Relaxed structures: Ba3Ge2Si2

One point defect at a time was put into Ba3Ge2Si2: Si vacancy; Ge vacancy; Ge interstitial. The perfect cell has 35 atoms. Its lattice was held, and the atoms relaxed.

A neutral Si vacancy in Ba3Ge2Si2 (Immm), 35-atom cell, relaxed in r2SCAN:
34
Lattice="8.3862 -5.093 0 4.1931 10.1859 0 -6.2896 -2.5465 9.634" pbc="T T T"
Ba 4.228 -0.068 0.004
Ba 8.386 0 0.004
Ba 4.158 5.161 0.004
Si 6.318 -2.698 1.179
Si 6.278 2.355 1.183
Si 2.108 2.738 1.183
Si 10.454 2.698 1.179
Si 6.29 7.639 1.186
Ge 4.193 2.546 2.538
Ge 4.206 -2.547 2.599
Ge 0.022 2.511 2.552
Ge 8.364 2.582 2.552
Ge 4.18 7.64 2.599
Ba 6.284 -0.064 3.507
Ba 2.115 0.004 3.483
Ba 6.272 5.089 3.483
Ba 2.102 5.157 3.507
Ba 6.29 -5.093 3.574
Ba 4.186 -2.6 6.115
Ba 0.007 -2.493 6.115
Ba 4.193 2.546 6.071
Ba -0.006 2.773 6.206
Ba 0.006 7.413 6.206
Ge 6.08 0.001 7.028
Ge 2.306 5.092 7.028
Ge 2.172 -5.121 7.103
Ge -2.097 0 7.106
Ge 2.021 0.028 7.103
Si 0.086 -4.997 8.398
Si 4.108 -0.096 8.398
Si -4.154 -0.242 8.451
Si -0.039 0.242 8.451
Ba 2.107 2.621 9.63
Ba -2.107 7.565 9.63

A neutral Si vacancy in Ba3Ge2Si2 (Immm), 35-atom cell, relaxed in PBEsol:
34
Lattice="8.2707 -4.9865 0 4.1353 9.973 0 -6.203 -2.4933 9.5613" pbc="T T T"
Ba 4.169 -0.041 0.004
Ba 8.271 0 0.003
Ba 4.101 5.028 0.004
Si 6.203 7.48 1.128
Si 6.218 -2.585 1.179
Si 6.197 2.355 1.182
Si 2.074 2.631 1.182
Si 10.323 2.585 1.179
Ge 4.135 2.493 2.542
Ge 4.13 -2.494 2.57
Ge 0.014 2.457 2.553
Ge 8.257 2.529 2.553
Ge 4.141 7.48 2.57
Ba 2.078 -0.004 3.472
Ba 6.21 -0.047 3.507
Ba 2.061 5.033 3.507
Ba 6.192 4.99 3.472
Ba 6.203 -4.987 3.556
Ba 0.005 -2.464 6.046
Ba 4.13 -2.523 6.046
Ba 4.135 2.493 6.017
Ba -0.001 2.679 6.132
Ba 0.001 7.294 6.132
Ge 2.123 -5 7.029
Ge -2.068 0 7.024
Ge 2.012 0.014 7.029
Ge 6.057 -0.009 7.001
Ge 2.214 4.995 7.001
Si 0.065 -4.953 8.341
Si 4.07 -0.034 8.341
Si -4.105 -0.172 8.377
Si -0.03 0.172 8.377
Ba 2.081 2.543 9.559
Ba -2.081 7.43 9.559

A neutral Ge vacancy in Ba3Ge2Si2 (Immm), 35-atom cell, relaxed in r2SCAN:
34
Lattice="8.3862 -5.093 0 4.1931 10.1859 0 -6.2896 -2.5465 9.634" pbc="T T T"
Ba 0 0 0.001
Ba 4.203 -0.019 0.009
Ba 8.376 5.112 0.009
Si 6.337 -2.595 1.158
Si 10.46 2.437 1.22
Si 6.29 2.546 1.212
Si 2.119 2.656 1.22
Si 6.243 7.688 1.158
Ge 4.193 -2.546 2.494
Ge 0.009 2.536 2.586
Ge 4.207 2.514 2.579
Ge 8.372 2.579 2.579
Ge 4.184 7.65 2.586
Ba 6.291 -5.118 3.513
Ba 2.096 0.025 3.513
Ba 6.287 -0.02 3.506
Ba 2.097 5.093 3.47
Ba 6.293 5.113 3.506
Ba 4.193 -2.546 6.119
Ba 0.039 -2.556 6.155
Ba -0.039 2.556 6.155
Ba 4.229 2.575 6.151
Ba -0.036 7.611 6.151
Ge 2.173 -5.081 7.118
Ge -2.07 -0.001 7.056
Ge 2.07 0.001 7.056
Ge 6.213 -0.012 7.118
Si 0.021 -5.09 8.365
Si -4.136 -0.089 8.445
Si 0 0 8.429
Si 4.136 0.089 8.445
Si -0.021 5.09 8.365
Ba 2.086 -2.567 9.632
Ba -2.086 2.567 9.632

A neutral Ge vacancy in Ba3Ge2Si2 (Immm), 35-atom cell, relaxed in PBEsol:
34
Lattice="8.2707 -4.9865 0 4.1353 9.973 0 -6.203 -2.4933 9.5613" pbc="T T T"
Ba 0 0 0.002
Ba 4.146 -0.007 0.008
Ba 8.265 -0.017 0.002
Ba 4.141 5.003 0.002
Ba 8.26 4.993 0.008
Si 6.243 -2.517 1.142
Si 6.163 7.503 1.142
Si 2.085 2.506 1.206
Si 6.203 2.493 1.2
Si 10.321 2.48 1.206
Ge 4.135 -2.493 2.482
Ge 0.001 2.501 2.577
Ge 4.149 2.475 2.57
Ge 8.257 2.512 2.57
Ge 4.135 7.472 2.577
Ba 2.068 4.987 3.448
Ba 6.209 -4.994 3.505
Ba 2.062 0.008 3.505
Ba 6.199 -0.014 3.504
Ba 6.207 5.001 3.504
Ba 4.135 -2.493 6.039
Ba 0.029 -2.514 6.098
Ba -0.029 2.514 6.098
Ba 4.152 2.518 6.085
Ba -0.016 7.455 6.085
Ge -2.046 -0.001 6.992
Ge 2.046 0.001 6.992
Ge 2.126 -4.997 7.064
Ge 6.145 0.011 7.064
Si -0.015 -4.986 8.306
Si 0.015 4.986 8.306
Si -4.084 -0.018 8.377
Si 0 0 8.369
Si 4.084 0.018 8.377

A neutral Ge interstitial in Ba3Ge2Si2 (Immm), 35-atom cell, relaxed in r2SCAN:
36
Lattice="8.3862 -5.093 0 4.1931 10.1859 0 -6.2896 -2.5465 9.634" pbc="T T T"
Ba 4.189 5.095 0.059
Ba 8.287 -5.083 0.159
Ba 4.295 -0.004 0.162
Si 10.567 2.387 1.096
Si 6.205 2.725 1.095
Si 2.076 2.345 1.222
Si 6.31 7.849 1.22
Si 6.289 -2.546 1.26
Ge 8.385 2.526 2.07
Ge 4.188 -2.597 2.596
Ge 0.005 2.597 2.595
Ge 4.151 2.582 2.567
Ge 4.236 7.603 2.566
Ba 6.227 -5.214 3.587
Ba 2.096 0.001 3.572
Ba 6.357 0.122 3.589
Ba 6.354 5.046 3.594
Ba 2.027 5.144 3.595
Ge 8.384 2.561 4.387
Ba -0.209 -2.58 6.086
Ba 4.166 -2.503 6.12
Ba 0.027 2.498 6.122
Ba 4.402 2.579 6.086
Ge 6.296 -0.078 7.125
Ge 2.096 -0.001 7.076
Ge -2.101 0.073 7.126
Ge 2.057 -5.05 7.182
Ge 2.137 5.039 7.183
Ba 0.001 7.635 7.168
Si -0.021 -0.186 8.399
Si 4.214 0.184 8.397
Si 0 -5.089 8.522
Si -4.207 0.397 8.534
Si 0.014 4.69 8.535
Ba 2.051 -2.548 9.613
Ba 2.145 2.546 9.619

A neutral Ge interstitial in Ba3Ge2Si2 (Immm), 35-atom cell, relaxed in PBEsol:
36
Lattice="8.2707 -4.9865 0 4.1353 9.973 0 -6.203 -2.4933 9.5613" pbc="T T T"
Ba 8.167 -4.982 0.14
Ba 4.243 0.005 0.147
Ba 4.128 4.99 0.07
Si 10.436 2.373 1.106
Si 6.105 2.65 1.105
Si 6.203 -2.493 1.24
Si 2.049 2.308 1.205
Si 6.222 7.676 1.202
Ge 8.268 2.46 2.091
Ge 4.131 -2.527 2.582
Ge 0.004 2.53 2.581
Ge 4.092 2.523 2.574
Ge 4.18 7.449 2.573
Ba 6.152 -5.082 3.564
Ba 2.067 0.001 3.565
Ba 6.261 0.099 3.569
Ba 6.26 4.95 3.58
Ba 2.002 5.03 3.582
Ge 8.269 2.518 4.412
Ba -0.206 -2.518 6.028
Ba 4.107 -2.459 6.039
Ba 0.027 2.451 6.042
Ba 4.341 2.514 6.028
Ge 6.216 -0.081 7.048
Ge 2.066 0 7.005
Ge -2.08 0.074 7.049
Ge 2.043 -4.931 7.09
Ge 2.094 4.914 7.092
Ba 0.003 7.472 7.17
Si -0.017 -0.133 8.334
Si 4.152 0.125 8.331
Si 0 -4.982 8.436
Si -4.144 0.405 8.458
Si 0.01 4.568 8.46
Ba 2.017 -2.49 9.547
Ba 2.123 2.486 9.558
